Relaxed structures: Ga2SeS

One point defect at a time was put into Ga2SeS: Se-on-S antisite; S-on-Se antisite. The perfect cell has 72 atoms. Its lattice was held, and the atoms relaxed.

Ga2SeS (P-6m2), relaxed in PBE+D3(BJ) (GPAW):
{"group": "P-6m2", "cell": {"a": 3.694, "c": 15.603}, "sites": [["Ga", "2g", 0, 0, 0.0784], ["Ga", "2i", "2/3", "1/3", 0.4213], ["S", "2g", 0, 0, 0.3536], ["Se", "2h", "1/3", "2/3", 0.1568]]}

A neutral Se-on-S antisite in Ga2SeS (P-6m2), 72-atom cell, relaxed in PBE+D3(BJ) (GPAW):
{"group": "P3m1", "cell": {"a": 11.082, "c": 15.603}, "sites": [["Ga", "1a", 0, 0, 0.0787], ["Ga", "1a", 0, 0, 0.9221], ["Ga", "1b", "1/3", "2/3", 0.0786], ["Ga", "1b", "1/3", "2/3", 0.9219], ["Ga", "1c", "2/3", "1/3", 0.0785], ["Ga", "1c", "2/3", "1/3", 0.9216], ["Ga", "3d", 0.2221, 0.4442, 0.4208], ["Ga", "3d", 0.2222, 0.4444, 0.5782], ["Ga", "3d", 0.2234, 0.1117, 0.4209], ["Ga", "3d", 0.2265, 0.1132, 0.5781], ["Ga", "3d", 0.5556, 0.1111, 0.5778], ["Ga", "3d", 0.5556, 0.1112, 0.4204], ["Ga", "6e", 0.3335, 0.0001, 0.0788], ["Ga", "6e", 0.3339, 0.0003, 0.9221], ["S", "1a", 0, 0, 0.3546], ["S", "1b", "1/3", "2/3", 0.3534], ["S", "1b", "1/3", "2/3", 0.6457], ["S", "1c", "2/3", "1/3", 0.3526], ["S", "1c", "2/3", "1/3", 0.6454], ["S", "6e", 0.0002, 0.3335, 0.3528], ["S", "6e", 0.3349, 0.0001, 0.646], ["Se", "1a", 0, 0, 0.6546], ["Se", "3d", 0.1111, 0.2222, 0.157], ["Se", "3d", 0.1111, 0.5556, 0.8434], ["Se", "3d", 0.1113, 0.5556, 0.1572], ["Se", "3d", 0.1114, 0.2227, 0.8441], ["Se", "3d", 0.4443, 0.2222, 0.8432], ["Se", "3d", 0.4446, 0.2223, 0.1572]]}

A neutral S-on-Se antisite in Ga2SeS (P-6m2), 72-atom cell, relaxed in PBE+D3(BJ) (GPAW):
{"group": "P3m1", "cell": {"a": 11.082, "c": 15.603}, "sites": [["Ga", "3d", 0.111, 0.222, 0.579], ["Ga", "3d", 0.1111, 0.2222, 0.4215], ["Ga", "3d", 0.1111, 0.5556, 0.4213], ["Ga", "3d", 0.1112, 0.5556, 0.5787], ["Ga", "3d", 0.2181, 0.1091, 0.9213], ["Ga", "3d", 0.2211, 0.1106, 0.0782], ["Ga", "3d", 0.2224, 0.4447, 0.0781], ["Ga", "3d", 0.2224, 0.4448, 0.9214], ["Ga", "3d", 0.4441, 0.222, 0.5791], ["Ga", "3d", 0.4443, 0.2222, 0.4216], ["Ga", "3d", 0.5556, 0.1111, 0.9207], ["Ga", "3d", 0.5556, 0.1111, 0.0775], ["S", "1a", 0, 0, 0.8518], ["S", "3d", 0.2219, 0.1109, 0.6469], ["S", "3d", 0.2222, 0.4443, 0.3537], ["S", "3d", 0.2223, 0.4445, 0.6463], ["S", "3d", 0.2223, 0.1111, 0.3538], ["S", "3d", 0.5555, 0.1109, 0.6465], ["S", "3d", 0.5556, 0.1113, 0.3539], ["Se", "1a", 0, 0, 0.1579], ["Se", "1b", "1/3", "2/3", 0.1569], ["Se", "1b", "1/3", "2/3", 0.8425], ["Se", "1c", "2/3", "1/3", 0.156], ["Se", "1c", "2/3", "1/3", 0.8422], ["Se", "6e", 0.0001, 0.3319, 0.843], ["Se", "6e", 0.3335, 0.0002, 0.1562]]}
